Relaxed structures: AlGa2As3

One point defect at a time was put into AlGa2As3: Ga vacancy; Al-on-Ga antisite; Ga-on-Al antisite. The perfect cell has 54 atoms. Its lattice was held, and the atoms relaxed.

A neutral Ga vacancy in AlGa2As3 (I-4m2), 54-atom cell, spin-polarized, relaxed in PBE (GPAW):
{"group": "Imm2", "cell": {"a": 12.23, "b": 12.23, "c": 17.225}, "sites": [["Al", "2b", 0, 0.5, 0.3328], ["Al", "4c", 0.1667, 0, 0.8333], ["Al", "4d", 0, 0.1667, 0.3333], ["Al", "8e", 0.1656, 0.3364, 0.8355], ["As", "2a", 0, 0, 0.0835], ["As", "2a", 0, 0, 0.4158], ["As", "2a", 0, 0, 0.751], ["As", "4c", 0.1571, 0.5, 0.9213], ["As", "4c", 0.1664, 0.5, 0.5832], ["As", "4c", 0.1668, 0.5, 0.2505], ["As", "4d", 0, 0.3334, 0.7515], ["As", "4d", 0, 0.3335, 0.4158], ["As", "4d", 0, 0.3448, 0.0776], ["As", "8e", 0.1663, 0.167, 0.9158], ["As", "8e", 0.1668, 0.1664, 0.2509], ["As", "8e", 0.167, 0.166, 0.5835], ["Ga", "2b", 0, 0.5, 0.6675], ["Ga", "4c", 0.1668, 0, 0.1668], ["Ga", "4c", 0.1706, 0, 0.4984], ["Ga", "4d", 0, 0.1668, 0.6671], ["Ga", "4d", 0, 0.1711, 0.0007], ["Ga", "8e", 0.1634, 0.3343, 0.1647], ["Ga", "8e", 0.1671, 0.3326, 0.4999]]}

A neutral Al-on-Ga antisite in AlGa2As3 (I-4m2), 54-atom cell, relaxed in PBE (GPAW):
{"group": "Imm2", "cell": {"a": 12.23, "b": 12.23, "c": 17.225}, "sites": [["Al", "2b", 0, 0.5, 0.3333], ["Al", "2b", 0, 0.5, 0.9996], ["Al", "4c", 0.1667, 0, 0.8333], ["Al", "4d", 0, 0.1667, 0.3333], ["Al", "8e", 0.1667, 0.3335, 0.8334], ["As", "2a", 0, 0, 0.0833], ["As", "2a", 0, 0, 0.4157], ["As", "2a", 0, 0, 0.751], ["As", "4c", 0.1659, 0.5, 0.9162], ["As", "4c", 0.1667, 0.5, 0.2509], ["As", "4c", 0.1667, 0.5, 0.5833], ["As", "4d", 0, 0.3333, 0.4157], ["As", "4d", 0, 0.3334, 0.751], ["As", "4d", 0, 0.3342, 0.0829], ["As", "8e", 0.1667, 0.1667, 0.9157], ["As", "8e", 0.1667, 0.1667, 0.5833], ["As", "8e", 0.1667, 0.1667, 0.2509], ["Ga", "2b", 0, 0.5, 0.6669], ["Ga", "4c", 0.1666, 0, 0.1669], ["Ga", "4c", 0.1667, 0, 0.4998], ["Ga", "4d", 0, 0.1667, 0.6669], ["Ga", "4d", 0, 0.1668, 0.9998], ["Ga", "8e", 0.1665, 0.3333, 0.1669], ["Ga", "8e", 0.1667, 0.3333, 0.4997]]}

A neutral Ga-on-Al antisite in AlGa2As3 (I-4m2), 54-atom cell, relaxed in PBE (GPAW):
{"group": "I-4m2", "cell": {"a": 12.23, "c": 17.225}, "sites": [["Al", "8g", 0.1667, 0.1667, 0.5], ["Al", "8i", 0, 0.3335, 0.9999], ["As", "2d", 0, 0.5, 0.75], ["As", "4f", 0, 0.5, 0.0824], ["As", "8h", 0.1666, 0.3334, 0.25], ["As", "8i", 0, 0.1667, 0.75], ["As", "8i", 0, 0.1667, 0.4176], ["As", "8i", 0, 0.1675, 0.0828], ["As", "16j", 0.1667, 0.3333, 0.5824], ["Ga", "2a", 0, 0, 0], ["Ga", "4e", 0, 0, 0.3336], ["Ga", "8i", 0, 0.3333, 0.3336], ["Ga", "8i", 0, 0.3333, 0.6664], ["Ga", "16j", 0.1666, 0.1667, 0.8335]]}
